Relaxed structures: Sc3MnAl3Si2

In Sc3MnAl3Si2, one Si atom in 6 was replaced by Ge, Sn or Sb. All runs used one cell of 27 atoms, in which the atoms and the lattice relaxed.

Sc3MnAl3Si2 (P31m), spin-polarized, not the ground state, relaxed in r2SCAN:
{"group": "P31m", "cell": {"a": 6.605, "c": 4.037}, "sites": [["Al", "3c", 0, 0.7596, 0.5002], ["Mn", "1a", 0, 0, 0.0001], ["Sc", "3c", 0, 0.4224, 0.9999], ["Si", "2b", "1/3", "2/3", 0.4999]]}

Sc3MnAl3Si2 (P31m), spin-polarized, not the ground state, relaxed in PBEsol:
{"group": "P31m", "cell": {"a": 6.567, "c": 3.971}, "sites": [["Al", "3c", 0, 0.2395, 0.4999], ["Mn", "1a", 0, 0, 0.9999], ["Sc", "3c", 0, 0.5825, 0.0001], ["Si", "2b", "1/3", "2/3", 0.5]]}

Sc3MnAl3Si2 (started in P31m), spin-polarized, not the ground state, relaxed in HSE06 (doubtful):
{"group": "P-62m", "cell": {"a": 6.627, "c": 4.064}, "sites": [["Al", "3g", 0, 0.7558, 0.5], ["Mn", "1a", 0, 0, 0], ["Sc", "3f", 0, 0.4257, 0], ["Si", "2d", "1/3", "2/3", 0.5]]}

Ge substituting for Si in Sc3MnAl3Si2 (P31m), 1 in 6, spin-polarized, not the ground state, relaxed in r2SCAN:
{"group": "R3", "cell": {"a": 11.46, "c": 12.098}, "sites": [["Al", "9b", 0.0769, 0.5855, 0.1688], ["Al", "9b", 0.0802, 0.8274, 0.8297], ["Al", "9b", 0.0807, 0.5857, 0.835], ["Ge", "3a", 0, 0, 0.5006], ["Mn", "9b", 0, 0.662, 0.6667], ["Sc", "9b", 0.1927, 0.0526, 0.9997], ["Sc", "9b", 0.1932, 0.4727, 0.9997], ["Sc", "9b", 0.1932, 0.4714, 0.3338], ["Si", "3a", 0, 0, 0.1668], ["Si", "3a", 0, 0, 0.8326], ["Si", "9b", 0, 0.333, 0.8333]]}

Ge substituting for Si in Sc3MnAl3Si2 (P31m), 1 in 6, spin-polarized, not the ground state, relaxed in PBEsol:
{"group": "R3", "cell": {"a": 11.395, "c": 11.911}, "sites": [["Al", "9b", 0.0773, 0.5857, 0.8335], ["Al", "9b", 0.0797, 0.8263, 0.8336], ["Al", "9b", 0.0798, 0.5864, 0.1663], ["Ge", "3a", 0, 0, 0.1667], ["Mn", "9b", 0.0003, 0.6662, 0.3334], ["Sc", "9b", 0.1939, 0.4715, 0.6661], ["Sc", "9b", 0.1939, 0.4715, 0.0004], ["Sc", "9b", 0.1939, 0.0549, 0.6667], ["Si", "3a", 0, 0, 0.4997], ["Si", "3a", 0, 0, 0.8336], ["Si", "9b", 0, 0.3335, 0.5]]}

Ge substituting for Si in Sc3MnAl3Si2 (P31m), 1 in 6, spin-polarized, not the ground state, relaxed in HSE06 (doubtful):
{"group": "R3", "cell": {"a": 11.499, "c": 12.205}, "sites": [["Al", "9b", 0.0777, 0.5831, 0.1667], ["Al", "9b", 0.0808, 0.8292, 0.1669], ["Al", "9b", 0.0816, 0.585, 0.4998], ["Ge", "3a", 0, 0, 0.5], ["Mn", "9b", 0.0002, 0.6672, 0], ["Sc", "9b", 0.1909, 0.4741, 0.3345], ["Sc", "9b", 0.191, 0.4742, 0.9989], ["Sc", "9b", 0.1912, 0.0493, 0.9999], ["Si", "3a", 0, 0, 0.1669], ["Si", "3a", 0, 0, 0.8331], ["Si", "9b", 0.0003, 0.3339, 0.8333]]}

Sn substituting for Si in Sc3MnAl3Si2 (P31m), 1 in 6, spin-polarized, not the ground state, relaxed in r2SCAN:
{"group": "R3", "cell": {"a": 11.544, "c": 12.174}, "sites": [["Al", "9b", 0.0688, 0.5815, 0.1696], ["Al", "9b", 0.0801, 0.585, 0.4962], ["Al", "9b", 0.0804, 0.8279, 0.1687], ["Mn", "9b", 0.0009, 0.6615, 0.667], ["Sc", "9b", 0.1905, 0.4685, 0.9954], ["Sc", "9b", 0.191, 0.4676, 0.3373], ["Sc", "9b", 0.1916, 0.0519, 0.9998], ["Si", "3a", 0, 0, 0.1667], ["Si", "3a", 0, 0, 0.8324], ["Si", "9b", 0.0004, 0.3335, 0.1664], ["Sn", "3a", 0, 0, 0.4999]]}

Sn substituting for Si in Sc3MnAl3Si2 (P31m), 1 in 6, spin-polarized, not the ground state, relaxed in PBEsol:
{"group": "R3", "cell": {"a": 11.474, "c": 11.985}, "sites": [["Al", "9b", 0.0692, 0.5824, 0.8343], ["Al", "9b", 0.0795, 0.8262, 0.8345], ["Al", "9b", 0.0797, 0.585, 0.1651], ["Mn", "9b", 0.0018, 0.6704, 0.6669], ["Sc", "9b", 0.1914, 0.4669, 0.6624], ["Sc", "9b", 0.1918, 0.4673, 0.0037], ["Sc", "9b", 0.1926, 0.0541, 0.6669], ["Si", "3a", 0, 0, 0.4992], ["Si", "3a", 0, 0, 0.8339], ["Si", "9b", 0.0009, 0.3337, 0.8332], ["Sn", "3a", 0, 0, 0.1664]]}

Sn substituting for Si in Sc3MnAl3Si2 (P31m), 1 in 6, spin-polarized, not the ground state, relaxed in HSE06 (doubtful):
{"group": "R3", "cell": {"a": 11.585, "c": 12.295}, "sites": [["Al", "9b", 0.0671, 0.5759, 0.1663], ["Al", "9b", 0.0788, 0.8286, 0.1675], ["Al", "9b", 0.0816, 0.5844, 0.5], ["Mn", "9b", 0.0014, 0.6669, 0.6669], ["Sc", "9b", 0.1877, 0.4711, 0.3394], ["Sc", "9b", 0.1884, 0.4707, 0.9939], ["Sc", "9b", 0.1902, 0.0483, 0.9997], ["Si", "3a", 0, 0, 0.1662], ["Si", "3a", 0, 0, 0.8335], ["Si", "9b", 0.0012, 0.332, 0.1664], ["Sn", "3a", 0, 0, 0.4999]]}

Sb substituting for Si in Sc3MnAl3Si2 (P31m), 1 in 6, spin-polarized, not the ground state, relaxed in r2SCAN:
{"group": "R3", "cell": {"a": 11.552, "c": 12.144}, "sites": [["Al", "9b", 0.0652, 0.5806, 0.1695], ["Al", "9b", 0.0801, 0.8275, 0.1686], ["Al", "9b", 0.0802, 0.5841, 0.4961], ["Mn", "9b", 0.0008, 0.6618, 0.667], ["Sb", "3a", 0, 0, 0.5], ["Sc", "9b", 0.1906, 0.4675, 0.9953], ["Sc", "9b", 0.1912, 0.4665, 0.3375], ["Sc", "9b", 0.1919, 0.0525, 0.9999], ["Si", "3a", 0, 0, 0.1669], ["Si", "3a", 0, 0, 0.8322], ["Si", "9b", 0.0009, 0.3338, 0.1664]]}

Sb substituting for Si in Sc3MnAl3Si2 (P31m), 1 in 6, spin-polarized, not the ground state, relaxed in PBEsol:
{"group": "R3", "cell": {"a": 11.484, "c": 11.951}, "sites": [["Al", "9b", 0.066, 0.5817, 0.1677], ["Al", "9b", 0.079, 0.8256, 0.1676], ["Al", "9b", 0.0795, 0.5842, 0.4985], ["Mn", "9b", 0.0015, 0.6696, 0.0002], ["Sb", "3a", 0, 0, 0.4997], ["Sc", "9b", 0.1915, 0.4663, 0.9958], ["Sc", "9b", 0.192, 0.4662, 0.3369], ["Sc", "9b", 0.1929, 0.0546, 0.0003], ["Si", "3a", 0, 0, 0.1673], ["Si", "3a", 0, 0, 0.8324], ["Si", "9b", 0.0014, 0.3338, 0.1665]]}

Sb substituting for Si in Sc3MnAl3Si2 (P31m), 1 in 6, spin-polarized, not the ground state, relaxed in HSE06 (doubtful):
{"group": "R3", "cell": {"a": 11.606, "c": 12.222}, "sites": [["Al", "9b", 0.0635, 0.5759, 0.8363], ["Al", "9b", 0.08, 0.8295, 0.8356], ["Al", "9b", 0.0821, 0.5843, 0.1628], ["Mn", "9b", 0.0006, 0.6626, 0.3336], ["Sb", "3a", 0, 0, 0.1667], ["Sc", "9b", 0.1888, 0.4679, 0.0048], ["Sc", "9b", 0.189, 0.4697, 0.6614], ["Sc", "9b", 0.1901, 0.049, 0.6663], ["Si", "3a", 0, 0, 0.4987], ["Si", "3a", 0, 0, 0.8334], ["Si", "9b", 0.0008, 0.3321, 0.8329]]}
